Relaxed structures: Li2MgMn3O8

One point defect at a time was put into Li2MgMn3O8: Li vacancy; O vacancy (next to 1 Li and 3 Mn). The perfect cell has 28 atoms. Its lattice was held, and the atoms relaxed.

Li2MgMn3O8 (R-3m), spin-polarized, relaxed in PBEsol (VASP):
{"group": "R-3m", "cell": {"a": 5.705, "c": 14.505}, "sites": [["Li", "6c", 0, 0, 0.1164], ["Mg", "3b", 0, 0, 0.5], ["Mn", "9e", 0, 0.5, 0], ["O", "6c", 0, 0, 0.2633], ["O", "18h", 0.0287, 0.5144, 0.262]]}

A neutral Li vacancy in Li2MgMn3O8 (R-3m), 28-atom cell, spin-polarized, relaxed in PBEsol (VASP):
27
Lattice="-2.8526 4.9408 0 2.8526 4.9408 0 -2.8526 1.6469 -9.6699" pbc="T T T"
Mn -4.27 4.123 -9.668
Mn -1.435 4.123 -9.668
Mn -2.853 6.577 -9.668
O -2.853 3.456 -8.692
O -4.138 5.683 -8.692
O -1.567 5.683 -8.692
O -2.853 8.235 -8.66
Mg -2.853 4.941 -7.243
Li -2.853 8.235 -6.564
O -1.549 4.188 -5.852
O -2.853 6.446 -5.852
O -1.303 9.129 -5.852
O 0 6.588 -5.795
Mn -1.422 5.767 -4.825
Mn 1.422 5.767 -4.825
Mn 0 8.23 -4.825
O -1.546 2.401 -3.787
O -2.853 4.941 -3.803
O 0 5.079 -3.787
O -1.306 7.342 -3.787
Li 0 3.294 -3.132
Mg 0 6.588 -2.412
Li -2.853 4.941 -1.678
O 0 3.294 -1.048
O -1.3 5.837 -1.029
O 1.3 5.837 -1.029
O 0 8.089 -1.029

A neutral O vacancy (next to 1 Li and 3 Mn) in Li2MgMn3O8 (R-3m), 28-atom cell, spin-polarized, relaxed in PBEsol (VASP):
27
Lattice="-2.8526 4.9408 0 2.8526 4.9408 0 -2.8526 1.6469 -9.6699" pbc="T T T"
Mn -1.447 4.125 -9.612
Mn -2.867 6.585 -9.612
Mn -1.435 9.066 -9.612
Li -0.015 6.592 -9.012
O -2.867 3.454 -8.581
O -4.158 5.69 -8.582
O -1.576 5.69 -8.581
O -2.867 8.239 -8.611
Mg -2.868 4.945 -7.165
Li -2.868 8.239 -6.453
O -1.562 4.191 -5.803
O -2.868 6.453 -5.803
O -1.321 9.132 -5.803
Mn -1.44 5.77 -4.752
Mn 1.409 5.77 -4.752
Mn -0.016 8.237 -4.752
O -1.573 2.399 -3.748
O -2.868 4.945 -3.714
O -0.015 5.096 -3.748
O -1.311 7.34 -3.748
Li -0.015 3.298 -3.136
Mg -0.015 6.592 -2.354
Li -2.867 4.945 -1.81
O -0.015 3.298 -0.969
O -1.347 5.823 -0.97
O 1.318 5.823 -0.97
O -0.015 8.131 -0.97
